Crystal record: LaPt4NiGa2 (R-3m)

This crystal was derived from LaPt4CuAl2 (R-3m) by replacing Al by Ga, then replacing Cu by Ni.

We optimised the atoms and lattice with plane-wave r2SCAN in VASP, keeping the symmetry. For comparison we relaxed it with PBEsol (VASP), the machine-learned potential PET-OMat-S and vdW-DF2 (VASP).

Computing times, on virtual CPUs of a shared Intel Xeon server
Method | k-points | One run
r2SCAN (VASP) | 9×9×9 | 4 min on 16 CPUs
PBEsol (VASP) | 9×9×9 | 2.5 min on 4 CPUs
vdW-DF2 (VASP) | 9×9×9 | 3.6 min on 4 CPUs
PET-OMat-S | n/a | under 1 s on 1 CPU
One run is the wall time to compute the 8-atom cell from scratch, at fixed geometry with those k-points, plus any analysis of its bands, orbitals and charges, which differs between methods.

The properties listed below are for a state with no moment on Ni. vdW-DF2 is the second nonlocal van der Waals functional, made for molecules. The density of states is a broadened average over interpolated bands, and can be 20% or more from the value at the Fermi level itself.

Formation energy (eV/atom): r2SCAN gives −0.752, PBEsol gives −0.675, PET-OMat-S gives −0.693, vdW-DF2 gives −0.663
Volume per atom (Å³): r2SCAN gives 17.30, PBEsol gives 16.88, PET-OMat-S gives 17.63, vdW-DF2 gives 19.43
Bulk modulus (GPa): PET-OMat-S gives 131
Density of states at E_F (states/eV per atom): r2SCAN gives 0.68, PBEsol gives 0.68, vdW-DF2 gives 0.72

It has no band gap in r2SCAN, and the states at the Fermi level are mainly Ni d and Pt d.

At 0 K, PET-OMat-S finds no imaginary vibration in a supercell of 32 atoms.

data_LaPt4NiGa2
_symmetry_space_group_name_H-M 'R-3m'
_symmetry_Int_Tables_number 166
_cell_length_a 4.247
_cell_length_b 4.247
_cell_length_c 26.586
_cell_angle_alpha 90
_cell_angle_beta 90
_cell_angle_gamma 120
loop_
_atom_site_label
_atom_site_fract_x
_atom_site_fract_y
_atom_site_fract_z
Ga1 0 0 0.2356
Ni1 0 0 0.5
La1 0 0 0
Pt1 0 0 0.135
Pt2 0 0 0.4053